Tetragonal In5Al2Sb7 from first principles

In5Al2Sb7 was derived from Ga5Al2Sb7 (I-4m2; itself made from GaSb by substitution) by replacing Ga by In.

VASP relaxed the cell in r2SCAN, with PBE PAW potentials (Al, In_d, Sb), a 520 eV cutoff, Gaussian smearing of 0.1 eV. That geometry also served for the hybrid HSE06 (VASP). A copy was also relaxed with PBEsol (VASP).

Computing times, on virtual CPUs of a shared Intel Xeon server
Method | k-points | One run
r2SCAN (VASP) | 6×6×6 | 6.5 min on 8 CPUs
PBEsol (VASP) | 6×6×6 | 4.1 min on 4 CPUs
HSE06 (VASP) | 4×4×4 | 73 min on 16 CPUs
One run is the wall time to compute the 14-atom cell from scratch, at fixed geometry with those k-points, plus any analysis of its bands, orbitals and charges, which differs between methods.

Spin-orbit coupling is left out of the properties listed below, though the crystal holds Sb.

{"space_group": "I-4m2 (No. 119)", "abc_angstrom": [4.56, 4.56, 45.109], "angles": [90, 90, 90], "sites": [["Al", "4e", 0, 0, 0.2828], ["In", "4e", 0, 0, 0.1476], ["In", "4e", 0, 0, 0.4262], ["In", "2a", 0, 0, 0], ["Sb", "4f", 0, 0.5, 0.1848], ["Sb", "2d", 0.5, 0, 0.25], ["Sb", "4f", 0.5, 0, 0.1107], ["Sb", "4f", 0, 0.5, 0.0369]]}

Al has 4 Sb at 2.71 to 2.72 Å; In has 4 Sb at 2.82 to 2.83 Å.

Property | r2SCAN | HSE06 | PBEsol
Band gap (eV) | 0.47 | 0.70 | 0.07
Formation energy (eV/atom) | −0.237 | n/a | −0.076
Volume per atom (Å³) | 33.50 | n/a | 33.04
Harmonic-mean electron mass (m_e) | 0.032 | n/a | n/a
Harmonic-mean hole mass (m_e) | 0.08 | n/a | n/a

In r2SCAN the gap is direct; the valence edge is mainly Sb p; the conduction edge is mainly Sb s and In s. r2SCAN-L in the program VASP has no result, as it failed a test of convergence.

At 0 K, the machine-learned potential PET-OMat-S finds no imaginary vibration in a supercell of 56 atoms.